Computed properties of La3ScAl4O12 (Im-3m)

This crystal was built from LaRuO3 (R3m; itself made from BiFeO3 by substitution) by replacing Ru by Al, then replacing 25% of the La by Sc in an ordered pattern.

Method
VASP relaxed the cell in r2SCAN, with PBE PAW potentials (O, Al, Sc_sv, La), a 520 eV cutoff, Gaussian smearing of 0.02 eV. That geometry also served for the hybrid HSE06 (VASP). A copy was also relaxed with PBEsol (VASP) and the machine-learned potential MACE-MPA-0.

Computing times, on virtual CPUs of a shared Intel Xeon server
Method | k-points | One run
r2SCAN (VASP) | 4×4×4 | 3 min on 2 CPUs
PBEsol (VASP) | 4×4×4 | 2.3 min on 1 CPU
mBJ (VASP) | 4×4×4 | 13 min on 1 CPU
HSE06 (VASP) | 2×2×2 | 6.5 min on 4 CPUs
MACE-MPA-0 | n/a | under 1 s on 1 CPU
One run is the wall time to compute the 20-atom cell from scratch, at fixed geometry with those k-points, plus any analysis of its bands, orbitals and charges, which differs between methods.

A machine-learned potential finds that this structure, once disturbed, distorts and gains at least 66 meV per atom.

Structure
{"space_group": "Im-3m (No. 229)", "abc_angstrom": [7.485, 7.485, 7.485], "angles": [90, 90, 90], "sites": [["O", "24h", 0, 0.2467, 0.2467], ["Al", "8c", 0.25, 0.25, 0.25], ["Sc", "2a", 0, 0, 0], ["La", "6b", 0, 0, 0.5]]}

Al has 6 O at 1.87 Å.

Properties
Method | Band gap (eV) | Formation energy (eV/atom) | Volume per atom (Å³) | Harmonic-mean electron mass (m_e)
r2SCAN | 2.80 | −3.554 | 10.48 | 0.955
HSE06 | 3.87 | n/a | n/a | n/a
PBEsol | 2.40 | −3.323 | 10.41 | 0.811
MACE-MPA-0 | n/a | −3.337 | 10.74 | n/a

In r2SCAN the gap is indirect; the valence edge is mainly O p; the conduction edge is mainly Sc d. mBJ in the program VASP disagrees on the harmonic-mean electron mass, giving 1.833 m_e.

Stability
At 0 K, PBEsol finds it unstable, with imaginary vibration at the zone centre (down to 202i cm⁻¹).